Relaxed structures: Ca2Rh3As

In Ca2Rh3As, one Rh atom in 12 was replaced by Ni, Ag or Au. All runs used one cell of 24 atoms, in which the atoms and the lattice relaxed.

Ca2Rh3As (R-3m), relaxed in SOGGA (VASP):
{"group": "R-3m", "cell": {"a": 5.468, "c": 11.82}, "sites": [["As", "3a", 0, 0, 0], ["Ca", "6c", 0, 0, 0.3736], ["Rh", "9d", 0, 0.5, 0.5]]}

Ca2Rh3As (R-3m), relaxed in r2SCAN+SOC (our DFT code):
{"group": "R-3m", "cell": {"a": 5.525, "c": 11.913}, "sites": [["As", "3a", 0, 0, 0], ["Ca", "6c", 0, 0, 0.3726], ["Rh", "9d", 0, 0.5, 0.5]]}

Ca2Rh3As (R-3m), relaxed in HSE06 (our DFT code):
{"group": "R-3m", "cell": {"a": 5.552, "c": 11.751}, "sites": [["As", "3a", 0, 0, 0], ["Ca", "6c", 0, 0, 0.3718], ["Rh", "9d", 0, 0.5, 0.5]]}

Ni substituting for Rh in Ca2Rh3As (R-3m), 1 in 12, relaxed in r2SCAN (our DFT code):
{"group": "C2/m", "cell": {"a": 10.135, "b": 11.068, "c": 7.465, "beta": 96.01}, "sites": [["As", "4h", 0, 0.25, 0.5], ["As", "4i", 0.2459, 0.5, 0.0024], ["Ca", "4i", 0.1231, 0, 0.3711], ["Ca", "4i", 0.1235, 0.5, 0.3754], ["Ca", "8j", 0.1275, 0.2487, 0.1277], ["Ni", "2b", 0, 0.5, 0], ["Rh", "2a", 0, 0, 0], ["Rh", "4f", 0.25, 0.25, 0.5], ["Rh", "8j", 0.1208, 0.3754, 0.7559], ["Rh", "8j", 0.1251, 0.1246, 0.7495]]}

Ni substituting for Rh in Ca2Rh3As (R-3m), 1 in 12, relaxed in PBEsol (our DFT code):
{"group": "C2/m", "cell": {"a": 10.075, "b": 10.987, "c": 7.41, "beta": 96.05}, "sites": [["As", "4h", 0, 0.25, 0.5], ["As", "4i", 0.2464, 0.5, 0.0021], ["Ca", "4i", 0.1237, 0, 0.3721], ["Ca", "4i", 0.1238, 0.5, 0.3756], ["Ca", "8j", 0.127, 0.2488, 0.1269], ["Ni", "2b", 0, 0.5, 0], ["Rh", "2a", 0, 0, 0], ["Rh", "4f", 0.25, 0.25, 0.5], ["Rh", "8j", 0.1214, 0.3755, 0.7555], ["Rh", "8j", 0.1251, 0.1246, 0.7497]]}

Ni substituting for Rh in Ca2Rh3As (R-3m), 1 in 12, relaxed in SOGGA (VASP):
{"group": "C2/m", "cell": {"a": 10.058, "b": 10.948, "c": 7.39, "beta": 95.98}, "sites": [["As", "4h", 0, 0.25, 0.5], ["As", "4i", 0.2468, 0.5, 0.0019], ["Ca", "4i", 0.124, 0.5, 0.3758], ["Ca", "4i", 0.124, 0, 0.3725], ["Ca", "8j", 0.1267, 0.2489, 0.1265], ["Ni", "2b", 0, 0.5, 0], ["Rh", "2a", 0, 0, 0], ["Rh", "4f", 0.25, 0.25, 0.5], ["Rh", "8j", 0.1217, 0.3755, 0.7552], ["Rh", "8j", 0.1251, 0.1246, 0.7497]]}

Ni substituting for Rh in Ca2Rh3As (R-3m), 1 in 12, relaxed in r2SCAN+SOC (our DFT code):
{"group": "C2/m", "cell": {"a": 10.136, "b": 11.068, "c": 7.465, "beta": 96.04}, "sites": [["As", "4h", 0, 0.2499, 0.5], ["As", "4i", 0.246, 0.5, 0.0023], ["Ca", "4i", 0.1232, 0, 0.3712], ["Ca", "4i", 0.1235, 0.5, 0.3753], ["Ca", "8j", 0.1275, 0.2487, 0.1276], ["Ni", "2b", 0, 0.5, 0], ["Rh", "2a", 0, 0, 0], ["Rh", "4f", 0.25, 0.25, 0.5], ["Rh", "8j", 0.1209, 0.3754, 0.7558], ["Rh", "8j", 0.125, 0.1246, 0.7496]]}

Ni substituting for Rh in Ca2Rh3As (R-3m), 1 in 12, relaxed in HSE06 (our DFT code):
{"group": "C2/m", "cell": {"a": 10.076, "b": 11.117, "c": 7.463, "beta": 96.93}, "sites": [["As", "4h", 0, 0.2495, 0.5], ["As", "4i", 0.2463, 0.5, 0.0014], ["Ca", "4i", 0.122, 0, 0.3708], ["Ca", "4i", 0.1224, 0.5, 0.3743], ["Ca", "8j", 0.1282, 0.2483, 0.1286], ["Ni", "2b", 0, 0.5, 0], ["Rh", "2a", 0, 0, 0], ["Rh", "4f", 0.25, 0.25, 0.5], ["Rh", "8j", 0.1214, 0.3751, 0.7553], ["Rh", "8j", 0.1257, 0.1244, 0.7497]]}

Ag substituting for Rh in Ca2Rh3As (R-3m), 1 in 12, relaxed in r2SCAN (our DFT code):
{"group": "C2/m", "cell": {"a": 10.442, "b": 11.092, "c": 7.419, "beta": 96.93}, "sites": [["Ag", "2b", 0, 0.5, 0], ["As", "4h", 0, 0.2494, 0.5], ["As", "4i", 0.2374, 0, 0.0079], ["Ca", "4i", 0.118, 0, 0.3758], ["Ca", "4i", 0.125, 0.5, 0.385], ["Ca", "8j", 0.1288, 0.2467, 0.128], ["Rh", "2a", 0, 0, 0], ["Rh", "4f", 0.25, 0.25, 0.5], ["Rh", "8j", 0.1262, 0.3755, 0.7507], ["Rh", "8j", 0.1268, 0.1247, 0.749]]}

Ag substituting for Rh in Ca2Rh3As (R-3m), 1 in 12, relaxed in PBEsol (our DFT code):
{"group": "C2/m", "cell": {"a": 10.352, "b": 11.013, "c": 7.374, "beta": 96.9}, "sites": [["Ag", "2b", 0, 0.5, 0], ["As", "4h", 0, 0.2494, 0.5], ["As", "4i", 0.2384, 0, 0.0075], ["Ca", "4i", 0.119, 0, 0.3762], ["Ca", "4i", 0.1252, 0.5, 0.3847], ["Ca", "8j", 0.128, 0.2469, 0.1274], ["Rh", "2a", 0, 0, 0], ["Rh", "4f", 0.25, 0.25, 0.5], ["Rh", "8j", 0.1265, 0.3755, 0.7502], ["Rh", "8j", 0.1267, 0.1247, 0.7492]]}

Ag substituting for Rh in Ca2Rh3As (R-3m), 1 in 12, relaxed in SOGGA (VASP):
{"group": "C2/m", "cell": {"a": 10.316, "b": 10.976, "c": 7.359, "beta": 96.77}, "sites": [["Ag", "2b", 0, 0.5, 0], ["As", "4h", 0, 0.2493, 0.5], ["As", "4i", 0.239, 0, 0.0073], ["Ca", "4i", 0.1195, 0, 0.3764], ["Ca", "4i", 0.1254, 0.5, 0.3842], ["Ca", "8j", 0.1275, 0.247, 0.1271], ["Rh", "2a", 0, 0, 0], ["Rh", "4f", 0.25, 0.25, 0.5], ["Rh", "8j", 0.1266, 0.1247, 0.7493], ["Rh", "8j", 0.1267, 0.3754, 0.7502]]}

Ag substituting for Rh in Ca2Rh3As (R-3m), 1 in 12, relaxed in r2SCAN+SOC (our DFT code):
{"group": "C2/m", "cell": {"a": 10.441, "b": 11.094, "c": 7.418, "beta": 96.9}, "sites": [["Ag", "2b", 0, 0.5, 0], ["As", "4h", 0, 0.2494, 0.5], ["As", "4i", 0.2376, 0, 0.0079], ["Ca", "4i", 0.1182, 0, 0.3759], ["Ca", "4i", 0.1249, 0.5, 0.385], ["Ca", "8j", 0.1288, 0.2468, 0.1279], ["Rh", "2a", 0, 0, 0], ["Rh", "4f", 0.25, 0.25, 0.5], ["Rh", "8j", 0.1264, 0.3755, 0.7507], ["Rh", "8j", 0.1266, 0.1247, 0.7489]]}

Ag substituting for Rh in Ca2Rh3As (R-3m), 1 in 12, relaxed in HSE06 (our DFT code):
{"group": "C2/m", "cell": {"a": 10.395, "b": 11.14, "c": 7.414, "beta": 97.8}, "sites": [["Ag", "2b", 0, 0.5, 0], ["As", "4h", 0, 0.2492, 0.5], ["As", "4i", 0.2374, 0, 0.0081], ["Ca", "4i", 0.1167, 0, 0.3751], ["Ca", "4i", 0.1245, 0.5, 0.3862], ["Ca", "8j", 0.1298, 0.2461, 0.1289], ["Rh", "2a", 0, 0, 0], ["Rh", "4f", 0.25, 0.25, 0.5], ["Rh", "8j", 0.1253, 0.3753, 0.751], ["Rh", "8j", 0.1271, 0.1246, 0.7492]]}

Au substituting for Rh in Ca2Rh3As (R-3m), 1 in 12, relaxed in r2SCAN (our DFT code):
{"group": "C2/m", "cell": {"a": 10.497, "b": 11.067, "c": 7.4, "beta": 97.13}, "sites": [["As", "4h", 0, 0.2497, 0.5], ["As", "4i", 0.2355, 0, 0.0081], ["Au", "2b", 0, 0.5, 0], ["Ca", "4i", 0.1182, 0, 0.3763], ["Ca", "4i", 0.1246, 0.5, 0.3842], ["Ca", "8j", 0.1285, 0.2483, 0.1272], ["Rh", "2a", 0, 0, 0], ["Rh", "4f", 0.25, 0.25, 0.5], ["Rh", "8j", 0.1263, 0.3754, 0.7509], ["Rh", "8j", 0.1269, 0.1249, 0.7492]]}

Au substituting for Rh in Ca2Rh3As (R-3m), 1 in 12, relaxed in PBEsol (our DFT code):
{"group": "C2/m", "cell": {"a": 10.394, "b": 10.994, "c": 7.361, "beta": 97.06}, "sites": [["As", "4h", 0, 0.2497, 0.5], ["As", "4i", 0.237, 0, 0.0074], ["Au", "2b", 0, 0.5, 0], ["Ca", "4i", 0.1192, 0, 0.3766], ["Ca", "4i", 0.125, 0.5, 0.384], ["Ca", "8j", 0.1277, 0.2482, 0.1269], ["Rh", "2a", 0, 0, 0], ["Rh", "4f", 0.25, 0.25, 0.5], ["Rh", "8j", 0.1263, 0.3752, 0.7504], ["Rh", "8j", 0.1266, 0.1249, 0.7494]]}

Au substituting for Rh in Ca2Rh3As (R-3m), 1 in 12, relaxed in SOGGA (VASP):
{"group": "C2/m", "cell": {"a": 10.35, "b": 10.958, "c": 7.349, "beta": 96.89}, "sites": [["As", "4h", 0, 0.2496, 0.5], ["As", "4i", 0.2378, 0, 0.0071], ["Au", "2b", 0, 0.5, 0], ["Ca", "4i", 0.1198, 0, 0.3767], ["Ca", "4i", 0.1252, 0.5, 0.3836], ["Ca", "8j", 0.1273, 0.2483, 0.1266], ["Rh", "2a", 0, 0, 0], ["Rh", "4f", 0.25, 0.25, 0.5], ["Rh", "8j", 0.1264, 0.3752, 0.7505], ["Rh", "8j", 0.1266, 0.1249, 0.7495]]}

Au substituting for Rh in Ca2Rh3As (R-3m), 1 in 12, relaxed in r2SCAN+SOC (our DFT code):
{"group": "C2/m", "cell": {"a": 10.482, "b": 11.07, "c": 7.403, "beta": 97.07}, "sites": [["As", "4h", 0, 0.2498, 0.5], ["As", "4i", 0.2363, 0, 0.0074], ["Au", "2b", 0, 0.5, 0], ["Ca", "4i", 0.1186, 0, 0.3762], ["Ca", "4i", 0.1246, 0.5, 0.3839], ["Ca", "8j", 0.1284, 0.2485, 0.1272], ["Rh", "2a", 0, 0, 0], ["Rh", "4f", 0.25, 0.25, 0.5], ["Rh", "8j", 0.1262, 0.3753, 0.7512], ["Rh", "8j", 0.1265, 0.125, 0.7493]]}

Au substituting for Rh in Ca2Rh3As (R-3m), 1 in 12, relaxed in HSE06 (our DFT code):
{"group": "C2/m", "cell": {"a": 10.427, "b": 11.119, "c": 7.4, "beta": 97.96}, "sites": [["As", "4h", 0, 0.2496, 0.5], ["As", "4i", 0.2365, 0, 0.0074], ["Au", "2b", 0, 0.5, 0], ["Ca", "4i", 0.117, 0, 0.3753], ["Ca", "4i", 0.1242, 0.5, 0.3854], ["Ca", "8j", 0.1294, 0.2477, 0.1283], ["Rh", "2a", 0, 0, 0], ["Rh", "4f", 0.25, 0.25, 0.5], ["Rh", "8j", 0.1252, 0.375, 0.7518], ["Rh", "8j", 0.1271, 0.1249, 0.7496]]}
